Crystal record: Ta2VO6 (C2/m)

The starting structure is a calculated one from the Open Quantum Materials Database.

How was it computed?
We optimised the atoms and lattice with plane-wave HSE06 in our DFT code, keeping the symmetry. We then ran rev-vdW-DF2+U+SOC (VASP; U = 4 eV on V d) on the result. For comparison we relaxed it with r2SCAN (our DFT code).

Computing times, on virtual CPUs of a shared AMD EPYC server
Method | k-points | One run
HSE06 (our DFT code) | 7×7×4 | 74 s on 4 CPUs
r2SCAN (our DFT code) | 7×7×4 | 69 s on 1 CPU
rev-vdW-DF2+U+SOC (VASP) | 7×7×4 | not given
TM (VASP) | 7×7×4 | not given
r2SCAN+rVV10 (our DFT code) | 7×7×4 | 35 s on 1 CPU
PBEsol+DMFT (w2dynamics) | 10×10×10 | not given
One run is the wall time to compute the 9-atom cell from scratch, at fixed geometry with those k-points, plus any analysis of its bands, orbitals and charges, which differs between methods. DMFT's k-points and times are for primitive cells, which can have fewer atoms, and one run covers its bands and all the iterations of its loop.

Bulk Ta2VO6 was computed with parallel spins. At its relaxed geometry under PBEsol, the lower of two antiparallel starts ends within 15 meV per magnetic atom, so the true order is left open.

What does the calculation predict?
Band gap (eV): HSE06 gives 2.56, r2SCAN gives 1.07, rev-vdW-DF2+U+SOC gives 1.93
Formation energy (eV/atom): HSE06 gives −2.818, r2SCAN gives −2.864
Spin moment per atom (μB): HSE06 gives 0.33, r2SCAN gives 0.33, rev-vdW-DF2+U+SOC gives 0.33
Volume per atom (Å³): HSE06 gives 12.57, r2SCAN gives 12.46

LDA in the program VASP disagrees on the band gap, giving 0.17 eV. PBEsol in our DFT code disagrees on the band gap, giving 0.26 eV. Dynamical mean-field theory (PBEsol+DMFT in w2dynamics; U = 5.8 eV and J = 0.64 eV on V d; a static U of 8 eV on O p) describes the paramagnet at 600 K. Such results depend on U and J, and a gap is typically 0.6 eV off. The paramagnet is an insulator, whose states are 91% V d just below the gap and 7% just above. It has a gap of about 2.4 eV and unscreened d moments of up to 3.0 μB.

What is known of its stability?
At 0 K, PBEsol in our DFT code finds no imaginary vibration at the zone centre.

Where are the atoms?
The crystal is monoclinic (C2/m). Its primitive cell in POSCAR format:
Ta2VO6
1.0
4.9402 -1.8723 0.0055
4.9402 1.8723 0.0055
-3.0383 0 6.1102
O V Ta
6 1 2
Direct
0.0166 0.0166 0.7005
0.9834 0.9834 0.2995
0.3025 0.3025 0.4349
0.6975 0.6975 0.5651
0.3495 0.3495 0.8988
0.6505 0.6505 0.1012
0 0 0
0.1814 0.1814 0.6385
0.8186 0.8186 0.3615